Relaxed structures: HfNbTi2O8

In HfNbTi2O8, every Nb atom was replaced by V, Mo or Ta. Each began in the structure of HfNbTi2O8, and the atoms and the lattice relaxed within its symmetry.

HfVTi2O8 (Cmmm), spin-polarized, relaxed in PBEsol (GPAW):
{"group": "Cmmm", "cell": {"a": 6.555, "b": 6.577, "c": 5.991}, "sites": [["Hf", "2d", 0, 0, 0.5], ["O", "4i", 0, 0.3014, 0], ["O", "4j", 0, 0.3128, 0.5], ["O", "8o", 0.1996, 0, 0.2315], ["Ti", "4l", 0, 0.5, 0.2439], ["V", "2a", 0, 0, 0]]}

HfVTi2O8 (Cmmm), held on the lattice of HfNbTi2O8, spin-polarized, relaxed in PBEsol (GPAW):
{"group": "Cmmm", "cell": {"a": 6.635, "b": 6.668, "c": 6.108}, "sites": [["Hf", "2d", 0, 0, 0.5], ["O", "4g", 0.1959, 0.5, 0], ["O", "4h", 0.1863, 0.5, 0.5], ["O", "8n", 0, 0.1975, 0.2318], ["Ti", "4l", 0, 0.5, 0.2433], ["V", "2a", 0, 0, 0]]}
